Relaxed structures: Ga2TeS

In Ga2TeS, one Ga atom in 18 (site 1 of 6) was replaced by Si, Zn or Hg. All runs used one cell of 36 atoms, in which the atoms and the lattice relaxed.

Ga2TeS (Cm), relaxed in r2SCAN+D3(BJ) (our DFT code):
{"group": "Cm", "cell": {"a": 16.604, "b": 3.863, "c": 10.49, "beta": 108.27}, "sites": [["Ga", "2a", 0.0648, 0.5, 0.1047], ["Ga", "2a", 0.1405, 0, 0.412], ["Ga", "2a", 0.2438, 0, 0.2961], ["Ga", "2a", 0.248, 0.5, 0.6755], ["Ga", "2a", 0.3649, 0.5, 0.5819], ["Ga", "2a", 0.4301, 0, 0.9269], ["S", "2a", 0.0564, 0.5, 0.3244], ["S", "2a", 0.1454, 0, 0.0807], ["S", "2a", 0.1585, 0, 0.6382], ["Te", "2a", 0.3242, 0.5, 0.9374], ["Te", "2a", 0.3539, 0.5, 0.3243], ["Te", "2a", 0.4695, 0, 0.6978]]}

Ga2TeS (Cm), relaxed in rVV10 (our DFT code):
{"group": "Cm", "cell": {"a": 16.506, "b": 3.954, "c": 10.503, "beta": 106.28}, "sites": [["Ga", "2a", 0.0644, 0.5, 0.1044], ["Ga", "2a", 0.1389, 0, 0.4134], ["Ga", "2a", 0.2447, 0, 0.2912], ["Ga", "2a", 0.2476, 0.5, 0.6785], ["Ga", "2a", 0.3684, 0.5, 0.5808], ["Ga", "2a", 0.4286, 0, 0.9288], ["S", "2a", 0.0537, 0.5, 0.3279], ["S", "2a", 0.147, 0, 0.076], ["S", "2a", 0.1564, 0, 0.6424], ["Te", "2a", 0.3203, 0.5, 0.9426], ["Te", "2a", 0.3569, 0.5, 0.3184], ["Te", "2a", 0.4732, 0, 0.6957]]}

Ga2TeS (Cm), relaxed in vdW-DF3-opt2 (Quantum ESPRESSO):
{"group": "Cm", "cell": {"a": 16.485, "b": 3.893, "c": 10.433, "beta": 107.19}, "sites": [["Ga", "2a", 0.0648, 0.5, 0.1045], ["Ga", "2a", 0.14, 0, 0.4134], ["Ga", "2a", 0.2444, 0, 0.2936], ["Ga", "2a", 0.2478, 0.5, 0.6773], ["Ga", "2a", 0.3661, 0.5, 0.5806], ["Ga", "2a", 0.4296, 0, 0.9277], ["S", "2a", 0.0546, 0.5, 0.3268], ["S", "2a", 0.1467, 0, 0.0772], ["S", "2a", 0.157, 0, 0.642], ["Te", "2a", 0.3225, 0.5, 0.9405], ["Te", "2a", 0.3556, 0.5, 0.3205], ["Te", "2a", 0.471, 0, 0.6958]]}

Ga2TeS (Cm), relaxed in r2SCAN+rVV10 (our DFT code):
{"group": "Cm", "cell": {"a": 16.591, "b": 3.865, "c": 10.482, "beta": 108.18}, "sites": [["Ga", "2a", 0.0648, 0.5, 0.1047], ["Ga", "2a", 0.1407, 0, 0.4122], ["Ga", "2a", 0.244, 0, 0.2959], ["Ga", "2a", 0.2479, 0.5, 0.6756], ["Ga", "2a", 0.3648, 0.5, 0.5816], ["Ga", "2a", 0.43, 0, 0.927], ["S", "2a", 0.0564, 0.5, 0.3247], ["S", "2a", 0.1456, 0, 0.0804], ["S", "2a", 0.1582, 0, 0.6386], ["Te", "2a", 0.3239, 0.5, 0.9377], ["Te", "2a", 0.3543, 0.5, 0.3239], ["Te", "2a", 0.4695, 0, 0.6976]]}

Ga2TeS (Cm), relaxed in HSE06+D3(BJ) (our DFT code):
{"group": "Cm", "cell": {"a": 16.116, "b": 3.827, "c": 10.055, "beta": 104.96}, "sites": [["Ga", "2a", 0.0647, 0.5, 0.105], ["Ga", "2a", 0.1398, 0, 0.4184], ["Ga", "2a", 0.2458, 0, 0.2897], ["Ga", "2a", 0.2462, 0.5, 0.6802], ["Ga", "2a", 0.3658, 0.5, 0.5752], ["Ga", "2a", 0.4297, 0, 0.9285], ["S", "2a", 0.0548, 0.5, 0.3341], ["S", "2a", 0.147, 0, 0.074], ["S", "2a", 0.1561, 0, 0.6514], ["Te", "2a", 0.3213, 0.5, 0.9442], ["Te", "2a", 0.3578, 0.5, 0.3107], ["Te", "2a", 0.4709, 0, 0.6886]]}

Si substituting for Ga (site 1 of 6) in Ga2TeS (Cm), 1 in 18, relaxed in r2SCAN+D3(BJ) (our DFT code):
36
Lattice="-8.1832 -5.8861 0.2185 -8.1832 5.8861 0.2185 3.0645 0 -10.0131" pbc="T T T"
Te -2.382 1.962 -9.257
Te -2.367 -1.971 -9.196
Ga -4.144 -3.924 -9.079
Ga -4.137 -0.005 -9.115
Ga -4.137 3.929 -9.115
Te -10.55 0.009 -8.978
Te -5.545 -3.924 -6.798
Te -5.578 0.018 -6.848
Te -5.578 3.906 -6.848
Ga -1.97 -1.883 -6.575
Ga -1.944 1.962 -6.643
Ga -10.154 -0.079 -6.357
S -0.589 0.025 -6.324
S -8.772 -1.987 -6.106
S -8.882 1.962 -5.903
Ga -4.234 -1.93 -5.686
Ga -4.2 1.962 -5.706
Ga -12.418 -0.032 -5.467
Ga -1.035 0.059 -4.079
Ga -9.218 -2.021 -3.86
Si -9.223 1.962 -3.769
Te -4.835 -1.944 -3.095
S -8.212 0.12 -3.067
Te -4.844 1.962 -3.124
S -8.212 3.805 -3.067
S -8.075 -3.924 -3.013
Te -13.018 -0.018 -2.876
Ga -3.105 0.015 -2.874
Ga -11.288 -1.977 -2.655
Ga -11.326 1.962 -2.637
Ga -8.887 -3.924 -0.807
Ga -8.932 0.009 -0.796
S -2.103 0.003 -0.767
Ga -8.932 3.915 -0.796
S -10.286 -1.965 -0.549
S -10.322 1.962 -0.537

Si substituting for Ga (site 1 of 6) in Ga2TeS (Cm), 1 in 18, relaxed in rVV10 (our DFT code):
36
Lattice="-8.1572 -6.0296 0.0387 -8.1572 6.0296 0.0387 2.8332 0 -10.0688" pbc="T T T"
Te -2.52 2.01 -9.497
Te -2.515 -2.023 -9.431
Te -10.672 0.013 -9.393
Ga -4.335 -4.02 -9.306
Ga -4.316 -0.002 -9.334
Ga -4.316 4.022 -9.334
Te -5.755 -4.02 -6.952
Te -5.772 0.026 -6.993
Te -5.772 3.993 -6.993
Ga -2.117 -1.928 -6.753
Ga -2.068 2.01 -6.831
Ga -10.274 -0.082 -6.715
S -8.848 -2.029 -6.466
S -0.691 0.019 -6.505
S -8.971 2.01 -6.211
Ga -4.419 -1.981 -5.826
Ga -12.576 -0.029 -5.787
Ga -4.355 2.01 -5.847
Ga -9.217 -2.053 -4.152
Ga -1.06 0.043 -4.191
Si -9.235 2.01 -4.035
S -8.059 -4.02 -3.287
S -8.183 0.168 -3.323
S -8.183 3.852 -3.323
Te -4.945 -1.991 -3.163
Te -4.912 2.01 -3.191
Te -13.102 -0.019 -3.124
Ga -11.318 -2.009 -2.891
Ga -3.161 0 -2.929
Ga -11.372 2.01 -2.868
Ga -8.884 -4.02 -1.019
Ga -8.936 0.022 -0.982
Ga -8.936 3.998 -0.982
S -2.164 0.001 -0.772
S -10.321 -2.011 -0.733
S -10.378 2.01 -0.706

Si substituting for Ga (site 1 of 6) in Ga2TeS (Cm), 1 in 18, relaxed in r2SCAN+rVV10 (our DFT code):
36
Lattice="-8.1723 -5.8872 0.221 -8.1723 5.8872 0.221 3.0632 0 -10.0216" pbc="T T T"
Te -2.367 1.962 -9.263
Te -2.352 -1.971 -9.203
Ga -4.131 -3.925 -9.086
Ga -4.124 -0.005 -9.122
Ga -4.124 3.93 -9.122
Te -10.524 0.009 -8.982
Te -5.57 0.018 -6.856
Te -5.57 3.907 -6.856
Te -5.536 -3.925 -6.805
Ga -1.961 -1.883 -6.579
Ga -1.935 1.962 -6.647
Ga -10.133 -0.079 -6.358
S -0.578 0.026 -6.326
S -8.75 -1.988 -6.105
S -8.86 1.962 -5.905
Ga -4.226 -1.93 -5.689
Ga -4.192 1.962 -5.71
Ga -12.399 -0.032 -5.468
Ga -1.036 0.06 -4.081
Ga -9.208 -2.023 -3.86
Si -9.212 1.962 -3.77
Te -4.839 -1.944 -3.098
S -8.2 0.117 -3.066
Te -4.848 1.962 -3.128
S -8.2 3.808 -3.066
S -8.062 -3.925 -3.01
Te -13.011 -0.019 -2.877
Ga -3.107 0.016 -2.874
Ga -11.279 -1.978 -2.653
Ga -11.318 1.962 -2.636
Ga -8.875 -3.925 -0.804
Ga -8.921 0.008 -0.794
S -2.106 0.003 -0.765
Ga -8.921 3.917 -0.794
S -10.278 -1.966 -0.544
S -10.313 1.962 -0.534

Si substituting for Ga (site 1 of 6) in Ga2TeS (Cm), 1 in 18, relaxed in HSE06+D3(BJ) (our DFT code):
36
Lattice="-7.9294 -5.8307 -0.0067 -7.9294 5.8307 -0.0067 2.7026 0 -9.687" pbc="T T T"
Te -2.478 1.944 -9.165
Te -2.451 -1.957 -9.093
Te -10.381 0.013 -9.099
Ga -4.231 -3.887 -8.992
Ga -4.224 -0.012 -9.04
Ga -4.224 3.9 -9.04
Te -5.636 0.016 -6.769
Te -5.636 3.871 -6.769
Te -5.601 -3.887 -6.706
Ga -2.042 1.944 -6.574
Ga -2.061 -1.867 -6.495
Ga -9.991 -0.077 -6.502
S -8.609 -1.97 -6.301
S -0.679 0.026 -6.295
S -8.716 1.944 -6.092
Ga -4.305 -1.909 -5.593
Ga -12.235 -0.035 -5.6
Ga -4.273 1.944 -5.617
Ga -9.001 -2.011 -4.052
Ga -1.071 0.067 -4.046
Si -9.034 1.944 -3.963
S -8.015 0.096 -3.315
S -8.015 3.791 -3.315
S -7.843 -3.887 -3.237
Te -4.899 1.944 -3.052
Te -4.877 -1.914 -3.02
Te -12.806 -0.03 -3.027
Ga -11.066 -1.973 -2.843
Ga -3.137 0.03 -2.836
Ga -11.118 1.944 -2.81
Ga -8.635 -3.887 -1.03
Ga -8.674 -0.005 -1.038
Ga -8.674 3.892 -1.038
S -10.029 -1.954 -0.75
S -2.1 0.01 -0.744
S -10.045 1.944 -0.748

Zn substituting for Ga (site 1 of 6) in Ga2TeS (Cm), 1 in 18, spin-polarized, relaxed in r2SCAN+D3(BJ) (our DFT code) (doubtful: the k-mesh, or the interpolation on it, may be too coarse):
36
Lattice="-8.168 -5.8077 0.1188 -8.168 5.8077 0.1188 2.9388 0 -10.0408" pbc="T T T"
Te -2.513 -1.927 -9.348
Te -2.534 1.936 -9.317
Ga -4.286 -3.872 -9.218
Te -10.681 -0.009 -9.229
Ga -4.31 -0.009 -9.189
Ga -4.31 3.88 -9.189
Te -5.666 -3.872 -6.912
Te -5.682 0.002 -6.881
Te -5.682 3.869 -6.881
Ga -2.06 -1.954 -6.74
Ga -2.086 1.936 -6.715
Ga -10.228 0.018 -6.621
S -0.723 0.003 -6.364
S -8.898 1.936 -6.294
S -8.891 -1.939 -6.245
Ga -4.289 -1.935 -5.794
Ga -12.457 -0.001 -5.675
Ga -4.314 1.936 -5.743
Ga -1.065 0.016 -4.094
Ga -9.233 -1.952 -3.975
Zn -8.998 1.936 -4.013
Te -4.806 -1.96 -3.195
Te -4.902 1.936 -3.15
S -8.104 -3.872 -3.133
S -8.13 -0.061 -3.109
Te -12.974 0.024 -3.076
S -8.13 3.933 -3.109
Ga -3.14 0.023 -2.899
Ga -11.308 -1.959 -2.78
Ga -11.186 1.936 -2.793
Ga -8.919 -3.872 -0.912
Ga -8.914 -0.026 -0.903
Ga -8.914 3.898 -0.903
S -2.177 0.013 -0.767
S -10.345 -1.949 -0.648
S -10.298 1.936 -0.646

Zn substituting for Ga (site 1 of 6) in Ga2TeS (Cm), 1 in 18, spin-polarized, relaxed in rVV10 (our DFT code) (doubtful: the k-mesh, or the interpolation on it, may be too coarse):
36
Lattice="-8.1503 -5.9354 -0.0097 -8.1503 5.9354 -0.0097 2.7733 0 -10.1149" pbc="T T T"
Te -2.588 -1.97 -9.551
Te -10.739 -0.008 -9.56
Te -2.6 1.978 -9.516
Ga -4.402 -3.957 -9.415
Ga -4.421 -0.005 -9.386
Ga -4.421 3.962 -9.386
Te -5.832 -3.957 -7.065
Te -5.841 0.005 -7.03
Te -5.841 3.952 -7.03
Ga -2.16 -1.998 -6.884
Ga -10.311 0.019 -6.893
Ga -2.18 1.978 -6.854
S -8.94 -1.977 -6.501
S -0.79 -0.002 -6.491
S -8.951 1.978 -6.55
Ga -4.436 -1.98 -5.914
Ga -12.587 0.001 -5.924
Ga -4.454 1.978 -5.862
Ga -9.249 -1.982 -4.181
Ga -1.099 0.003 -4.171
Zn -9.003 1.978 -4.23
S -8.096 -3.957 -3.339
Te -4.912 -2.009 -3.254
S -8.095 -0.058 -3.309
Te -13.062 0.031 -3.264
S -8.095 4.015 -3.309
Te -4.988 1.978 -3.201
Ga -11.204 1.978 -2.993
Ga -11.356 -1.989 -2.947
Ga -3.205 0.011 -2.937
Ga -8.913 -3.957 -1.062
Ga -8.904 -0.014 -1.05
Ga -8.904 3.971 -1.05
S -10.369 -1.984 -0.775
S -2.218 0.006 -0.765
S -10.328 1.978 -0.769

Zn substituting for Ga (site 1 of 6) in Ga2TeS (Cm), 1 in 18, spin-polarized, relaxed in r2SCAN+rVV10 (our DFT code) (doubtful: the k-mesh, or the interpolation on it, may be too coarse):
36
Lattice="-8.162 -5.8108 0.1116 -8.162 5.8108 0.1116 2.9278 0 -10.0352" pbc="T T T"
Te -2.513 -1.927 -9.35
Te -2.535 1.937 -9.319
Ga -4.288 -3.874 -9.221
Te -10.675 -0.009 -9.238
Ga -4.312 -0.009 -9.191
Ga -4.312 3.883 -9.191
Te -5.669 -3.874 -6.913
Te -5.685 0.002 -6.881
Te -5.685 3.871 -6.881
Ga -2.062 -1.955 -6.74
Ga -2.089 1.937 -6.715
Ga -10.224 0.018 -6.629
S -0.723 0.003 -6.367
S -8.885 -1.94 -6.255
S -8.892 1.937 -6.305
Ga -4.291 -1.936 -5.793
Ga -12.453 0 -5.682
Ga -4.316 1.937 -5.741
Ga -1.07 0.016 -4.096
Ga -9.232 -1.953 -3.984
Zn -8.996 1.937 -4.022
Te -4.812 -1.962 -3.193
S -8.1 -3.874 -3.143
S -8.125 -0.061 -3.119
Te -12.974 0.025 -3.082
Te -4.908 1.937 -3.148
S -8.125 3.935 -3.119
Ga -3.144 0.023 -2.898
Ga -11.306 -1.96 -2.786
Ga -11.182 1.937 -2.801
Ga -8.912 -3.874 -0.92
Ga -8.908 -0.026 -0.91
Ga -8.908 3.899 -0.91
S -2.179 0.013 -0.765
S -10.341 -1.95 -0.654
S -10.295 1.937 -0.651

Zn substituting for Ga (site 1 of 6) in Ga2TeS (Cm), 1 in 18, spin-polarized, relaxed in HSE06+D3(BJ) (our DFT code) (doubtful: differences from other cells or methods may come from unequal k-meshes, smearings or other settings):
36
Lattice="-7.9981 -5.7553 -0.0948 -7.9981 5.7553 -0.0948 2.6197 0 -9.7176" pbc="T T T"
Te -10.666 -0.012 -9.341
Te -2.667 -1.906 -9.246
Te -2.694 1.918 -9.214
Ga -4.435 -3.837 -9.114
Ga -4.465 -0.009 -9.077
Ga -4.465 3.846 -9.077
Te -5.758 -3.837 -6.798
Ga -10.144 0.019 -6.765
Te -5.771 0 -6.758
Te -5.771 3.837 -6.758
Ga -2.146 -1.937 -6.67
Ga -2.181 1.918 -6.646
S -8.797 1.918 -6.513
S -8.805 -1.924 -6.446
S -0.807 0.006 -6.351
Ga -12.354 0.004 -5.798
Ga -4.356 -1.923 -5.703
Ga -4.387 1.918 -5.642
Ga -9.134 -1.945 -4.181
Zn -8.837 1.918 -4.231
Ga -1.136 0.026 -4.087
S -7.98 -3.837 -3.347
S -8.014 -0.073 -3.315
S -8.014 3.91 -3.315
Te -12.864 0.022 -3.217
Te -4.866 -1.94 -3.122
Te -4.971 1.918 -3.07
Ga -11.19 -1.949 -2.952
Ga -3.191 0.031 -2.858
Ga -11.093 1.918 -2.947
Ga -8.765 -3.837 -1.122
Ga -8.764 -0.037 -1.108
Ga -8.764 3.874 -1.108
S -10.193 -1.936 -0.837
S -10.136 1.918 -0.85
S -2.195 0.018 -0.742

Hg substituting for Ga (site 1 of 6) in Ga2TeS (Cm), 1 in 18, relaxed in r2SCAN+D3(BJ) (our DFT code):
36
Lattice="-8.1828 -5.8378 0.0565 -8.1828 5.8378 0.0565 2.8681 0 -10.0185" pbc="T T T"
Te -2.638 -1.914 -9.432
Te -10.821 -0.032 -9.375
Ga -4.381 -3.892 -9.269
Te -2.652 1.946 -9.325
Ga -4.433 0.002 -9.195
Ga -4.433 3.89 -9.195
Te -5.719 -3.892 -6.935
Ga -2.089 -1.971 -6.845
Ga -10.272 0.025 -6.789
Te -5.725 -0.009 -6.847
Te -5.725 3.901 -6.847
S -8.908 1.946 -6.658
Ga -2.144 1.946 -6.728
S -0.787 0.002 -6.386
S -8.969 -1.947 -6.329
Ga -4.297 -1.971 -5.838
Ga -12.48 0.025 -5.781
Ga -4.359 1.946 -5.737
Hg -9.229 1.946 -4.168
Ga -1.063 0.024 -4.092
Ga -9.246 -1.97 -4.036
S -8.14 -3.892 -3.209
Te -4.823 -1.958 -3.229
Te -13.005 0.012 -3.173
S -8.067 -0.201 -3.112
Te -4.922 1.946 -3.143
S -8.067 4.092 -3.112
Ga -11.332 -1.979 -2.853
Ga -3.149 0.033 -2.91
Ga -11.318 1.946 -2.724
Ga -8.959 -3.892 -0.978
Ga -8.94 -0.069 -0.955
Ga -8.94 3.96 -0.955
S -2.211 0.025 -0.763
S -10.394 -1.971 -0.706
S -10.314 1.946 -0.673

Hg substituting for Ga (site 1 of 6) in Ga2TeS (Cm), 1 in 18, relaxed in rVV10 (our DFT code):
36
Lattice="-8.1572 -5.9714 -0.0721 -8.1572 5.9714 -0.0721 2.7012 0 -10.0971" pbc="T T T"
Te -10.872 -0.035 -9.711
Te -2.715 -1.955 -9.639
Ga -4.492 -3.981 -9.466
Te -2.723 1.99 -9.528
Ga -4.546 0.005 -9.391
Ga -4.546 3.976 -9.391
Te -5.875 -3.981 -7.084
Ga -10.328 0.029 -7.067
Ga -2.171 -2.02 -6.995
Te -5.878 -0.013 -6.992
Te -5.878 3.994 -6.992
S -8.93 1.99 -6.947
Ga -2.233 1.99 -6.869
S -9.004 -1.992 -6.587
S -0.847 0.001 -6.515
Ga -4.425 -2.02 -5.96
Ga -12.582 0.029 -6.033
Ga -4.498 1.99 -5.859
Hg -9.227 1.99 -4.395
Ga -9.248 -2.012 -4.243
Ga -1.091 0.022 -4.171
S -8.118 -3.981 -3.413
Te -13.08 0.017 -3.362
Te -4.923 -2.007 -3.29
S -8.026 -0.218 -3.312
S -8.026 4.199 -3.312
Te -5.019 1.99 -3.199
Ga -11.371 -2.02 -3.027
Ga -3.214 0.03 -2.955
Ga -11.344 1.99 -2.904
Ga -8.949 -3.981 -1.124
Ga -8.925 -0.071 -1.105
Ga -8.925 4.051 -1.105
S -10.416 -2.013 -0.835
S -2.259 0.023 -0.763
S -10.335 1.99 -0.803

Hg substituting for Ga (site 1 of 6) in Ga2TeS (Cm), 1 in 18, relaxed in vdW-DF3-opt2 (Quantum ESPRESSO):
36
Lattice="-8.1253 -5.8807 -0.0245 -8.1253 5.8807 -0.0245 2.749 0 -9.9956" pbc="T T T"
Te -2.679 -1.926 -9.492
Te -10.804 -0.034 -9.516
Te -2.69 1.96 -9.384
Ga -4.433 -3.92 -9.323
Ga -4.487 0.004 -9.249
Ga -4.487 3.917 -9.249
Te -5.783 -3.92 -6.974
Ga -2.135 -1.985 -6.887
Ga -10.26 0.025 -6.912
Te -5.788 -0.011 -6.882
Te -5.788 3.931 -6.882
S -8.873 1.96 -6.793
Ga -2.192 1.96 -6.768
S -8.938 -1.962 -6.459
S -0.813 0.002 -6.435
Ga -4.352 -1.987 -5.866
Ga -12.477 0.027 -5.891
Ga -4.418 1.96 -5.765
Hg -9.167 1.96 -4.286
Ga -9.205 -1.983 -4.144
Ga -1.08 0.022 -4.119
S -8.077 -3.92 -3.319
Te -12.986 0.015 -3.265
Te -4.861 -1.976 -3.24
S -7.998 -0.202 -3.221
S -7.998 4.122 -3.221
Te -4.955 1.96 -3.149
Ga -11.297 -1.99 -2.945
Ga -3.172 0.03 -2.921
Ga -11.266 1.96 -2.831
Ga -8.907 -3.92 -1.065
Ga -8.891 -0.064 -1.041
Ga -8.891 3.985 -1.041
S -10.36 -1.983 -0.776
S -2.235 0.023 -0.751
S -10.286 1.96 -0.739

Hg substituting for Ga (site 1 of 6) in Ga2TeS (Cm), 1 in 18, relaxed in r2SCAN+rVV10 (our DFT code):
36
Lattice="-8.1743 -5.8395 0.0489 -8.1743 5.8395 0.0489 2.8559 0 -10.0126" pbc="T T T"
Te -2.637 -1.914 -9.433
Te -10.811 -0.032 -9.384
Ga -4.382 -3.893 -9.271
Te -2.651 1.947 -9.327
Ga -4.434 0.002 -9.197
Ga -4.434 3.891 -9.197
Te -5.722 -3.893 -6.936
Ga -2.089 -1.972 -6.845
Ga -10.264 0.026 -6.796
Te -5.727 -0.01 -6.847
Te -5.727 3.903 -6.847
S -8.897 1.947 -6.668
Ga -2.145 1.947 -6.728
S -0.786 0.001 -6.389
S -8.96 -1.948 -6.34
Ga -4.297 -1.972 -5.837
Ga -12.472 0.026 -5.788
Ga -4.361 1.947 -5.735
Hg -9.23 1.947 -4.179
Ga -1.068 0.024 -4.095
Ga -9.242 -1.97 -4.046
S -8.133 -3.893 -3.22
Te -4.83 -1.959 -3.228
Te -13.004 0.012 -3.179
S -8.061 -0.198 -3.124
Te -4.929 1.947 -3.14
S -8.061 4.091 -3.124
Ga -11.328 -1.979 -2.86
Ga -3.154 0.033 -2.909
Ga -11.313 1.947 -2.73
Ga -8.949 -3.893 -0.987
Ga -8.932 -0.068 -0.963
Ga -8.932 3.961 -0.963
S -2.213 0.025 -0.762
S -10.387 -1.972 -0.713
S -10.308 1.947 -0.678

Hg substituting for Ga (site 1 of 6) in Ga2TeS (Cm), 1 in 18, relaxed in HSE06+D3(BJ) (our DFT code):
36
Lattice="-7.9623 -5.7785 -0.1431 -7.9623 5.7785 -0.1431 2.5484 0 -9.7259" pbc="T T T"
Te -10.707 -0.032 -9.478
Te -2.745 -1.894 -9.335
Ga -4.485 -3.852 -9.176
Te -2.756 1.926 -9.233
Ga -4.536 0.003 -9.101
Ga -4.536 3.85 -9.101
Ga -10.099 0.03 -6.923
Te -5.769 -3.852 -6.839
Ga -2.136 -1.956 -6.78
S -8.717 1.926 -6.843
Te -5.771 -0.014 -6.747
Ga -2.204 1.926 -6.667
Te -5.771 3.867 -6.747
S -8.8 -1.93 -6.516
S -0.838 0.003 -6.373
Ga -12.29 0.032 -5.897
Ga -4.327 -1.958 -5.754
Ga -4.401 1.926 -5.652
Hg -9.035 1.926 -4.374
Ga -9.083 -1.95 -4.233
Ga -1.121 0.024 -4.09
S -7.962 -3.852 -3.407
S -7.901 -0.179 -3.318
Te -12.835 0.015 -3.316
S -7.901 4.031 -3.318
Te -4.873 -1.941 -3.173
Te -4.967 1.926 -3.078
Ga -11.154 -1.956 -3.017
Ga -3.192 0.03 -2.874
Ga -11.127 1.926 -2.899
Ga -8.751 -3.852 -1.174
Ga -8.738 -0.058 -1.146
Ga -8.738 3.911 -1.146
S -10.18 -1.948 -0.89
S -10.105 1.926 -0.855
S -2.218 0.022 -0.746
